Relaxed structures: Zn3S2Se

In Zn3S2Se, every Zn atom was replaced by Mg, Cd or Hg. Each began in the structure of Zn3S2Se, and the atoms and the lattice relaxed within its symmetry.

Zn3S2Se (Cm), relaxed in vdW-DF2 (SIESTA):
{"group": "Cm", "cell": {"a": 15.022, "b": 4.033, "c": 9.644, "beta": 105.85}, "sites": [["S", "2a", 0.0715, 0.5, 0.7601], ["S", "2a", 0.1801, 0, 0.487], ["S", "2a", 0.2355, 0, 0.0995], ["S", "2a", 0.4014, 0.5, 0.4321], ["Se", "2a", 0.014, 0.5, 0.1552], ["Se", "2a", 0.3456, 0.5, 0.8177], ["Zn", "2a", 0.0559, 0, 0.609], ["Zn", "2a", 0.117, 0, 0.2279], ["Zn", "2a", 0.2188, 0.5, 0.9495], ["Zn", "2a", 0.2751, 0.5, 0.5477], ["Zn", "2a", 0.3851, 0, 0.282], ["Zn", "2a", 0.4499, 0, 0.8822]]}

Mg3S2Se (Cm), relaxed in r2SCAN (VASP):
{"group": "Cm", "cell": {"a": 14.923, "b": 4.085, "c": 9.651, "beta": 104.56}, "sites": [["Mg", "2a", 0.0544, 0, 0.6098], ["Mg", "2a", 0.116, 0, 0.2286], ["Mg", "2a", 0.2178, 0.5, 0.9505], ["Mg", "2a", 0.274, 0.5, 0.5491], ["Mg", "2a", 0.3844, 0, 0.2831], ["Mg", "2a", 0.4486, 0, 0.8835], ["S", "2a", 0.0726, 0.5, 0.7587], ["S", "2a", 0.1811, 0, 0.4862], ["S", "2a", 0.2369, 0, 0.0985], ["S", "2a", 0.4024, 0.5, 0.4309], ["Se", "2a", 0.0152, 0.5, 0.1539], ["Se", "2a", 0.3464, 0.5, 0.8171]]}

Mg3S2Se (Cm), relaxed in PBEsol (VASP):
{"group": "Cm", "cell": {"a": 14.879, "b": 4.088, "c": 9.637, "beta": 104.31}, "sites": [["Mg", "2a", 0.0541, 0, 0.6099], ["Mg", "2a", 0.116, 0, 0.229], ["Mg", "2a", 0.2173, 0.5, 0.9513], ["Mg", "2a", 0.2738, 0.5, 0.5492], ["Mg", "2a", 0.3841, 0, 0.2836], ["Mg", "2a", 0.4487, 0, 0.883], ["S", "2a", 0.0732, 0.5, 0.7581], ["S", "2a", 0.1813, 0, 0.4863], ["S", "2a", 0.2373, 0, 0.0984], ["S", "2a", 0.4027, 0.5, 0.4308], ["Se", "2a", 0.0153, 0.5, 0.1535], ["Se", "2a", 0.3464, 0.5, 0.817]]}

Mg3S2Se (Cm), relaxed in vdW-DF2 (SIESTA):
{"group": "Cm", "cell": {"a": 15.314, "b": 4.175, "c": 9.889, "beta": 104.84}, "sites": [["Mg", "2a", 0.0548, 0, 0.6092], ["Mg", "2a", 0.116, 0, 0.2289], ["Mg", "2a", 0.2179, 0.5, 0.9499], ["Mg", "2a", 0.2747, 0.5, 0.5494], ["Mg", "2a", 0.3844, 0, 0.2822], ["Mg", "2a", 0.4488, 0, 0.8836], ["S", "2a", 0.0721, 0.5, 0.7589], ["S", "2a", 0.1813, 0, 0.4865], ["S", "2a", 0.2362, 0, 0.0986], ["S", "2a", 0.4022, 0.5, 0.4308], ["Se", "2a", 0.0152, 0.5, 0.1544], ["Se", "2a", 0.3464, 0.5, 0.8175]]}

Cd3S2Se (Cm), relaxed in PBEsol (VASP):
{"group": "Cm", "cell": {"a": 15.46, "b": 4.187, "c": 9.964, "beta": 105.3}, "sites": [["Cd", "2a", 0.0549, 0, 0.609], ["Cd", "2a", 0.1158, 0, 0.2281], ["Cd", "2a", 0.2189, 0.5, 0.9501], ["Cd", "2a", 0.2749, 0.5, 0.549], ["Cd", "2a", 0.3852, 0, 0.2822], ["Cd", "2a", 0.4494, 0, 0.8825], ["S", "2a", 0.0724, 0.5, 0.7592], ["S", "2a", 0.1806, 0, 0.4875], ["S", "2a", 0.2361, 0, 0.0988], ["S", "2a", 0.4022, 0.5, 0.4316], ["Se", "2a", 0.0138, 0.5, 0.1539], ["Se", "2a", 0.3458, 0.5, 0.818]]}

Cd3S2Se (Cm), relaxed in vdW-DF2 (SIESTA):
{"group": "Cm", "cell": {"a": 16.203, "b": 4.366, "c": 10.42, "beta": 105.64}, "sites": [["Cd", "2a", 0.0556, 0, 0.6086], ["Cd", "2a", 0.1158, 0, 0.2279], ["Cd", "2a", 0.2192, 0.5, 0.9496], ["Cd", "2a", 0.2755, 0.5, 0.5492], ["Cd", "2a", 0.3854, 0, 0.2818], ["Cd", "2a", 0.4494, 0, 0.8823], ["S", "2a", 0.0719, 0.5, 0.7596], ["S", "2a", 0.1806, 0, 0.4874], ["S", "2a", 0.2356, 0, 0.0992], ["S", "2a", 0.402, 0.5, 0.4319], ["Se", "2a", 0.0135, 0.5, 0.1543], ["Se", "2a", 0.3456, 0.5, 0.8182]]}

Hg3S2Se (Cm), relaxed in r2SCAN (VASP):
{"group": "Cm", "cell": {"a": 15.751, "b": 4.257, "c": 10.148, "beta": 105.46}, "sites": [["Hg", "2a", 0.0541, 0, 0.6077], ["Hg", "2a", 0.1147, 0, 0.2292], ["Hg", "2a", 0.2199, 0.5, 0.952], ["Hg", "2a", 0.275, 0.5, 0.5506], ["Hg", "2a", 0.3855, 0, 0.2817], ["Hg", "2a", 0.4504, 0, 0.8797], ["S", "2a", 0.0733, 0.5, 0.7588], ["S", "2a", 0.1807, 0, 0.4877], ["S", "2a", 0.2355, 0, 0.0996], ["S", "2a", 0.4016, 0.5, 0.4315], ["Se", "2a", 0.0131, 0.5, 0.1525], ["Se", "2a", 0.3462, 0.5, 0.819]]}

Hg3S2Se (Cm), relaxed in PBEsol (VASP):
{"group": "Cm", "cell": {"a": 15.619, "b": 4.223, "c": 10.065, "beta": 105.45}, "sites": [["Hg", "2a", 0.0543, 0, 0.6081], ["Hg", "2a", 0.1152, 0, 0.2291], ["Hg", "2a", 0.2192, 0.5, 0.9515], ["Hg", "2a", 0.2751, 0.5, 0.55], ["Hg", "2a", 0.3855, 0, 0.2819], ["Hg", "2a", 0.4501, 0, 0.8805], ["S", "2a", 0.073, 0.5, 0.7588], ["S", "2a", 0.1808, 0, 0.4878], ["S", "2a", 0.2357, 0, 0.0994], ["S", "2a", 0.4019, 0.5, 0.4314], ["Se", "2a", 0.0133, 0.5, 0.1528], ["Se", "2a", 0.3459, 0.5, 0.8188]]}

Hg3S2Se (Cm), relaxed in vdW-DF2 (SIESTA):
{"group": "Cm", "cell": {"a": 16.35, "b": 4.43, "c": 10.542, "beta": 105.27}, "sites": [["Hg", "2a", 0.0547, 0, 0.6083], ["Hg", "2a", 0.1148, 0, 0.23], ["Hg", "2a", 0.2194, 0.5, 0.9513], ["Hg", "2a", 0.2752, 0.5, 0.5497], ["Hg", "2a", 0.3843, 0, 0.2816], ["Hg", "2a", 0.4501, 0, 0.8809], ["S", "2a", 0.0733, 0.5, 0.7586], ["S", "2a", 0.1813, 0, 0.4876], ["S", "2a", 0.2353, 0, 0.099], ["S", "2a", 0.4023, 0.5, 0.4313], ["Se", "2a", 0.0133, 0.5, 0.1533], ["Se", "2a", 0.3462, 0.5, 0.8183]]}
